Relaxed structures: SrAuBi

In SrAuBi, one Bi atom in 8 was replaced by As or Se. All runs used one cell of 24 atoms, in which the atoms and the lattice relaxed.

As substituting for Bi in SrAuBi (P63/mmc), 1 in 8, relaxed in r2SCAN (VASP):
{"group": "Fmm2", "cell": {"a": 9.619, "b": 17.618, "c": 16.656}, "sites": [["As", "4a", 0, 0, 0.9582], ["Au", "4a", 0, 0, 0.2919], ["Au", "4a", 0, 0, 0.803], ["Au", "8b", 0.25, 0.25, 0.2086], ["Au", "8c", 0, 0.2482, 0.4582], ["Au", "8d", 0.2325, 0, 0.0357], ["Bi", "4a", 0, 0, 0.4607], ["Bi", "8b", 0.25, 0.25, 0.0417], ["Bi", "8c", 0, 0.2472, 0.2917], ["Bi", "8d", 0.2469, 0, 0.7071], ["Sr", "8c", 0, 0.1225, 0.1215], ["Sr", "8c", 0, 0.1255, 0.6259], ["Sr", "16e", 0.2437, 0.1227, 0.8764]]}

As substituting for Bi in SrAuBi (P63/mmc), 1 in 8, relaxed in PBEsol (VASP):
{"group": "Fmm2", "cell": {"a": 9.547, "b": 17.256, "c": 16.529}, "sites": [["As", "4a", 0, 0, 0.9581], ["Au", "4a", 0, 0, 0.2919], ["Au", "4a", 0, 0, 0.8023], ["Au", "8b", 0.25, 0.25, 0.2086], ["Au", "8c", 0, 0.2462, 0.4582], ["Au", "8d", 0.2333, 0, 0.0359], ["Bi", "4a", 0, 0, 0.4606], ["Bi", "8b", 0.25, 0.25, 0.0417], ["Bi", "8c", 0, 0.2458, 0.2917], ["Bi", "8d", 0.2472, 0, 0.7071], ["Sr", "8c", 0, 0.1226, 0.121], ["Sr", "8c", 0, 0.1255, 0.6262], ["Sr", "16e", 0.2425, 0.1228, 0.8765]]}

Se substituting for Bi in SrAuBi (P63/mmc), 1 in 8, relaxed in r2SCAN (VASP):
{"group": "Fmm2", "cell": {"a": 9.705, "b": 17.361, "c": 16.792}, "sites": [["Au", "4a", 0, 0, 0.2916], ["Au", "4a", 0, 0, 0.792], ["Au", "8b", 0.25, 0.25, 0.2088], ["Au", "8c", 0, 0.2482, 0.4582], ["Au", "8d", 0.2484, 0, 0.041], ["Bi", "4a", 0, 0, 0.458], ["Bi", "8b", 0.25, 0.25, 0.0416], ["Bi", "8c", 0, 0.2485, 0.2919], ["Bi", "8d", 0.2491, 0, 0.2084], ["Se", "4a", 0, 0, 0.9582], ["Sr", "8c", 0, 0.1237, 0.1218], ["Sr", "8c", 0, 0.1251, 0.6259], ["Sr", "16e", 0.244, 0.1236, 0.8762]]}

Se substituting for Bi in SrAuBi (P63/mmc), 1 in 8, relaxed in PBEsol (VASP):
{"group": "Fmm2", "cell": {"a": 9.593, "b": 16.971, "c": 16.706}, "sites": [["Au", "4a", 0, 0, 0.2924], ["Au", "4a", 0, 0, 0.7952], ["Au", "8b", 0.25, 0.25, 0.2081], ["Au", "8c", 0, 0.2448, 0.4577], ["Au", "8d", 0.244, 0, 0.0402], ["Bi", "4a", 0, 0, 0.4587], ["Bi", "8b", 0.25, 0.25, 0.0414], ["Bi", "8c", 0, 0.2482, 0.2919], ["Bi", "8d", 0.2499, 0, 0.2079], ["Se", "4a", 0, 0, 0.9581], ["Sr", "8c", 0, 0.124, 0.1222], ["Sr", "8c", 0, 0.1247, 0.6261], ["Sr", "16e", 0.2438, 0.1233, 0.8762]]}
